Crystal record: Ag4AlGa3Se8 (C2)

Ag4AlGa3Se8 was built from AgGaS2 (Cc) by replacing 25% of the Ga by Al in an ordered pattern, then replacing S by Se.

The geometry is from HSE06 (VASP, 450 eV cutoff) under symmetry constraints. Values from r2SCAN (VASP) and the machine-learned potential SevenNet-l3i5 follow a separate relaxation.

Computing times, on virtual CPUs of a shared Intel Xeon server
Method | k-points | One run
HSE06 (VASP) | 3×3×2 | 24 min on 16 CPUs
r2SCAN (VASP) | 4×4×3 | 4.1 min on 4 CPUs
OFR2 (VASP) | 4×4×3 | 5.7 min on 2 CPUs
SCAN (VASP) | 4×4×3 | 13 min on 2 CPUs
N12-SX (VASP) | 2×2×2 | 6.6 min on 8 CPUs
SevenNet-l3i5 | n/a | under 1 s on 1 CPU
One run is the wall time to compute the 16-atom cell from scratch, at fixed geometry with those k-points, plus any analysis of its bands, orbitals and charges, which differs between methods. Semilocal runs correct the energies, forces and stresses of HSE06 (VASP) for a coarse k-mesh, and a single run's time leaves them out.

The HSE06 k-mesh is coarse, which can put its gap about 0.05 eV off.

data_Ag4AlGa3Se8
_symmetry_space_group_name_H-M 'C2'
_symmetry_Int_Tables_number 5
_cell_length_a 8.513
_cell_length_b 11.031
_cell_length_c 8.516
_cell_angle_alpha 90
_cell_angle_beta 90
_cell_angle_gamma 90
loop_
_atom_site_label
_atom_site_fract_x
_atom_site_fract_y
_atom_site_fract_z
Se1 0.4818 0.4991 0.2313
Se2 0.0159 0.5007 0.2669
Se3 0.2314 0.752 0.0185
Se4 0.2332 0.2499 0.5158
Al1 0 0.8756 0
Ga1 0 0.3753 0.5
Ga2 0.2495 0.6254 0.2505
Ag1 0.2482 0.1257 0.2476
Ag2 0 0.3761 0
Ag3 0 0.8753 0.5

Al has 4 Se at 2.40 Å; Ga has 4 Se at 2.42 Å; Ag has 4 Se at 2.66 to 2.67 Å.

Property | HSE06 | r2SCAN | SevenNet-l3i5
Band gap (eV) | 1.62 | 1.01 | n/a
Formation energy (eV/atom) | −0.632 | −0.590 | −0.497
Volume per atom (Å³) | 24.99 | 24.78 | 25.75
Bulk modulus (GPa) | n/a | n/a | 50
Harmonic-mean electron mass (m_e) | 0.131 | 0.114 | n/a
Harmonic-mean hole mass (m_e) | 0.35 | 0.31 | n/a

In HSE06 the gap is direct; the valence edge is mainly Se p and Ag d; the conduction edge is mainly Se s, Ga s and Ag s. PBEsol in the program VASP disagrees on the band gap, giving 0.42 eV.

At 0 K, SevenNet-l3i5 finds no imaginary vibration at the zone centre.